Relaxed structures: Zr3HfO8

In Zr3HfO8 at 4.5 GPa, every Hf atom was replaced by Si, Ge or Nb. Each began in the structure of Zr3HfO8, and the atoms and the lattice relaxed at 4.5 GPa within its symmetry.

Zr3HfO8 (P4/mmm), at 4.5 GPa, relaxed in LDA (GPAW):
{"group": "P4/mmm", "cell": {"a": 3.52, "c": 9.955}, "sites": [["Hf", "1a", 0, 0, 0], ["O", "4i", 0, 0.5, 0.1246], ["O", "4i", 0, 0.5, 0.3749], ["Zr", "1b", 0, 0, 0.5], ["Zr", "2h", 0.5, 0.5, 0.2499]]}

Zr3SiO8 (P4/mmm), at 4.5 GPa, relaxed in LDA (GPAW):
{"group": "P4/mmm", "cell": {"a": 3.445, "c": 9.817}, "sites": [["O", "4i", 0, 0.5, 0.1142], ["O", "4i", 0, 0.5, 0.372], ["Si", "1a", 0, 0, 0], ["Zr", "1b", 0, 0, 0.5], ["Zr", "2h", 0.5, 0.5, 0.2441]]}

Zr3GeO8 (P4/mmm), at 4.5 GPa, relaxed in LDA (GPAW):
{"group": "P4/mmm", "cell": {"a": 3.481, "c": 9.859}, "sites": [["Ge", "1a", 0, 0, 0], ["O", "4i", 0, 0.5, 0.1185], ["O", "4i", 0, 0.5, 0.3732], ["Zr", "1b", 0, 0, 0.5], ["Zr", "2h", 0.5, 0.5, 0.2465]]}

Zr3NbO8 (P4/mmm), at 4.5 GPa, relaxed in LDA (GPAW):
{"group": "P4/mmm", "cell": {"a": 3.51, "c": 9.86}, "sites": [["Nb", "1a", 0, 0, 0], ["O", "4i", 0, 0.5, 0.1204], ["O", "4i", 0, 0.5, 0.3735], ["Zr", "1b", 0, 0, 0.5], ["Zr", "2h", 0.5, 0.5, 0.2475]]}
